Orthorhombic BeAsP from first principles

This crystal was derived from MgP2 (Pna21) by replacing 50% of the P by As in an ordered pattern, then replacing Mg by Be.

We optimised the atoms and lattice with plane-wave HSE06 in VASP, keeping the symmetry. We then ran mBEEF (VASP) on the result. For comparison we relaxed it with r2SCAN (VASP) and the machine-learned potential PET-OMAD-S.

Computing times, on virtual CPUs of a shared Intel Xeon server
Method | k-points | One run
HSE06 (VASP) | 2×3×3 | not given
r2SCAN (VASP) | 3×5×5 | not given
mBEEF (VASP) | 3×5×5 | not given
GLLB-SC (GPAW) | 3×5×5 | 2 min on 2 CPUs
DD-RSH-CAM (VASP) | 2×3×3 | not given
PET-OMAD-S | n/a | under 1 s on 1 CPU
One run is the wall time to compute the 12-atom cell from scratch, at fixed geometry with those k-points, plus any analysis of its bands, orbitals and charges, which differs between methods. One run of DD-RSH-CAM (VASP) leaves out the run for its permittivity. Semilocal runs correct the energies, forces and stresses of HSE06 (VASP) for a coarse k-mesh, and a single run's time leaves them out.

The formation energy's elemental references include orthorhombic P. mBEEF is a meta-GGA that was fitted to molecules, solids and adsorption together. mBEEF typically makes a semiconductor's gap 0.5 eV too narrow. The HSE06 k-mesh is coarse, which can put its gap about 0.05 eV off.

The crystal is orthorhombic (Pna21). Its primitive cell in extended XYZ format, in Å:
12
Lattice="8.8396 0 0 0 4.9142 0 0 0 4.918" pbc="T T T"
Be 1.203 4.485 0.02
Be 7.636 0.43 2.479
Be 3.216 2.027 2.479
Be 5.623 2.887 0.02
P 0.006 1.153 4.096
P 8.833 3.761 1.637
P 4.413 3.61 1.637
P 4.426 1.304 4.096
As 1.319 2.873 3.329
As 7.521 2.041 0.87
As 3.101 0.416 0.87
As 5.739 4.499 3.329

Be has 2 As at 2.24 to 2.28 and 2 P at 2.15 to 2.16 Å.

At 0 K, PET-OMAD-S finds no imaginary vibration in a supercell of 48 atoms.

Property | Method and value
Band gap (eV) | HSE06 gives 2.02, r2SCAN gives 1.53, mBEEF gives 1.74
Formation energy (eV/atom) | HSE06 gives −0.308, r2SCAN gives −0.290, PET-OMAD-S gives −0.196
Volume per atom (Å³) | HSE06 gives 17.80, r2SCAN gives 17.99, PET-OMAD-S gives 17.74
Bulk modulus (GPa) | PET-OMAD-S gives 74
Harmonic-mean electron mass (m_e) | HSE06 gives 0.423, r2SCAN gives 0.449, mBEEF gives 0.472
Harmonic-mean hole mass (m_e) | HSE06 gives 0.54, r2SCAN gives 0.56, mBEEF gives 0.59

In HSE06 the gap is indirect.